Computed properties of Rb2Cu2Cl3Br3 (Cm)

This crystal was modelled from Cs2Cu2Cl3Br3 (Cm; itself made from CsCuCl3 by substitution) by replacing Cs by Rb.

Method
GPAW relaxed the cell in PBEsol, with GPAW's PBE PAW data sets, plane waves to 550 eV, Gaussian smearing of 0.1 eV. A copy was also relaxed with the machine-learned potential PET-OMat-S.

Computing times, on virtual CPUs of a shared server
Method | k-points | One run
PBEsol (GPAW) | 5×5×5 | 89 s on 8 CPUs
SCAN (VASP) | 5×5×5 | not given
PET-OMat-S | n/a | under 1 s on 1 CPU
One run is the wall time to compute the 10-atom cell from scratch, at fixed geometry with those k-points, plus any analysis of its bands, orbitals and charges, which differs between methods.

A machine-learned potential finds that this structure, once disturbed, distorts and gains at least 7 meV per atom. The density of states is a broadened average over interpolated bands, and can be 20% or more from the value at the Fermi level itself. The formation energy's elemental references include the Br2 molecule.

Structure
The crystal is monoclinic (Cm). Its primitive cell in POSCAR format:
Rb2Cu2Cl3Br3
1.0
3.4448 -6.0637 0.1575
-3.4448 -6.0637 0.1575
0 -0.0386 -6.1539
Cl Cu Br Rb
3 2 3 2
Direct
0.8373 0.8373 0.6705
0.1556 0.6847 0.1993
0.6847 0.1556 0.1993
0.9969 0.9969 0.4716
0.9938 0.9938 0.9746
0.1734 0.1734 0.28
0.826 0.3329 0.7503
0.3329 0.826 0.7503
0.6693 0.6693 0.2373
0.3301 0.3301 0.7569

Properties
Formation energy (eV/atom): PBEsol gives −1.074, PET-OMat-S gives −1.131
Volume per atom (Å³): PBEsol gives 25.71, PET-OMat-S gives 29.24
Density of states at E_F (states/eV per atom): PBEsol gives 0.66

It has no band gap in PBEsol, and the states at the Fermi level are mainly Cu d and Br p.

Stability
At 0 K, PET-OMat-S finds it unstable, with imaginary vibration at the zone centre (down to 66i cm⁻¹). Local-orbital LDA in the program SIESTA relaxes the crystal into a higher symmetry, or very nearly so.